Computed properties of ZnAl2Se3Te (P1)

The starting structure is a calculated one from the Open Quantum Materials Database.

We optimised the atoms and lattice with plane-wave r2SCAN in our DFT code. We then ran the hybrid HSE06 (VASP) on the result. For comparison we relaxed it with PBEsol (our DFT code) and the machine-learned potential PET-OMAD-S.

Computing times, on virtual CPUs of a shared AMD EPYC server
Method | k-points | One run
r2SCAN (our DFT code) | 5×5×5 | 2.4 min on 1 CPU
PBEsol (our DFT code) | 5×5×5 | 82 s on 1 CPU
rSCAN (GPAW) | 5×5×5 | not given
HSE06 (VASP) | 3×3×3 | not given
DD-r2SCANH (VASP) | 3×3×3 | not given
PET-OMAD-S | n/a | under 1 s on 1 CPU
One run is the wall time to compute the 7-atom cell from scratch, at fixed geometry with those k-points, plus any analysis of its bands, orbitals and charges, which differs between methods. One run of DD-r2SCANH (VASP) leaves out the run for its permittivity.

Spin-orbit coupling is left out of the properties listed below, though the crystal holds Te.

The crystal is triclinic (P1). Its primitive cell in fractional coordinates:
a, b, c = 5.693, 5.719, 6.79 Å; α, β, γ = 113.37°, 113.69°, 91.13°
Al 0.2245 0.7386 0.4856
Al 0.4848 0.5175 0.0026
Zn 0.9997 0.0009 0.0003
Se 0.1114 0.6188 0.7434
Se 0.3729 0.3874 0.2566
Se 0.8611 0.8779 0.2558
Te 0.6164 0.1388 0.7214

Al has 3 Se at 2.41 to 2.42 and 1 Te at 2.61 Å; Zn has 3 Se at 2.48 to 2.49 and 1 Te at 2.63 Å.

Property | r2SCAN | HSE06 | PBEsol | PET-OMAD-S
Band gap (eV) | 2.38 | 2.77 | 1.82 | n/a
Formation energy (eV/atom) | −0.875 | n/a | −0.688 | −0.686
Volume per atom (Å³) | 25.93 | n/a | 25.18 | 25.17
Mean static permittivity | 8.7 | n/a | 9.8 | n/a
Bulk modulus (GPa) | n/a | n/a | 40 | 39
Harmonic-mean electron mass (m_e) | 0.221 | n/a | 0.194 | n/a
Long-wavelength refractive index | 2.46 | n/a | 2.67 | n/a
Shear modulus (GPa) | n/a | n/a | 24 | 24
Debye temperature from elasticity (K) | n/a | n/a | 258 | 259

In r2SCAN the valence edge is mainly Te p and Se p. SCAN+rVV10 in the program VASP has no result, as its relaxation didn't settle in 14 steps.

At 0 K, r2SCAN finds no imaginary vibration at the zone centre.